KRb3Al4As4O2 (P1)

This crystal was derived from Cs2In2As2O (C2/m) by replacing Cs by Rb, then replacing In by Al, then replacing 25% of the Rb by K in an ordered pattern.

Method
Structure relaxed by HSE06 in the program VASP. Relaxed separately: r2SCAN (VASP) and the machine-learned potential SevenNet-0+D3(BJ).

Computing times, on virtual CPUs of a shared Intel Xeon server
Method | k-points | One run
HSE06 (VASP) | 3×2×2 | 6.2 min on 8 CPUs
r2SCAN (VASP) | 5×4×4 | 4.3 min on 6 CPUs
mBJ (VASP) | 5×4×4 | 5.5 min on 4 CPUs
mBEEF (VASP) | 5×4×4 | 5.8 min on 4 CPUs
CAM-B3LYP (VASP) | 3×2×2 | 3.4 min on 8 CPUs
SevenNet-0+D3(BJ) | n/a | under 1 s on 1 CPU
One run is the wall time to compute the 14-atom cell from scratch, at fixed geometry with those k-points, plus any analysis of its bands, orbitals and charges, which differs between methods. Semilocal runs correct the energies, forces and stresses of HSE06 (VASP) for a coarse k-mesh, and a single run's time leaves them out.

The HSE06 k-mesh is coarse, which can put its gap about 0.05 eV off.

Structure
The crystal is triclinic (P1). Its primitive cell in POSCAR format:
KRb3Al4As4O2
1.0
-5.8366 -2.0165 0.0779
-1.8779 2.0151 -7.1317
-0.0012 -8.0623 -0.0002
O As Al K Rb
2 4 4 1 3
Direct
0.9984 0.0031 0.9994
0.9968 0.0063 0.5042
0.3622 0.2271 0.7172
0.3662 0.2256 0.2138
0.6349 0.7777 0.2855
0.6345 0.7772 0.7859
0.7203 0.951 0.0578
0.7195 0.9519 0.558
0.2785 0.0513 0.9432
0.2787 0.0525 0.4434
0.793 0.3191 0.8812
0.7861 0.3424 0.3891
0.218 0.6551 0.1087
0.2128 0.6598 0.6125

Properties
Band gap (eV): HSE06 gives 2.61, r2SCAN gives 2.33
Formation energy (eV/atom): HSE06 gives −1.241, r2SCAN gives −1.326, SevenNet-0+D3(BJ) gives −1.078
Volume per atom (Å³): HSE06 gives 24.05, r2SCAN gives 23.83, SevenNet-0+D3(BJ) gives 23.79
Bulk modulus (GPa): SevenNet-0+D3(BJ) gives 24

In HSE06 the gap is direct in this ordered cell; the valence edge is mainly As p. CAM-B3LYP typically makes a semiconductor's gap 2.5 eV too wide. The hybrid CAM-B3LYP in the program VASP disagrees on the band gap, giving 5.20 eV.

Stability
At 0 K, SevenNet-0+D3(BJ) finds no imaginary vibration in a supercell of 28 atoms.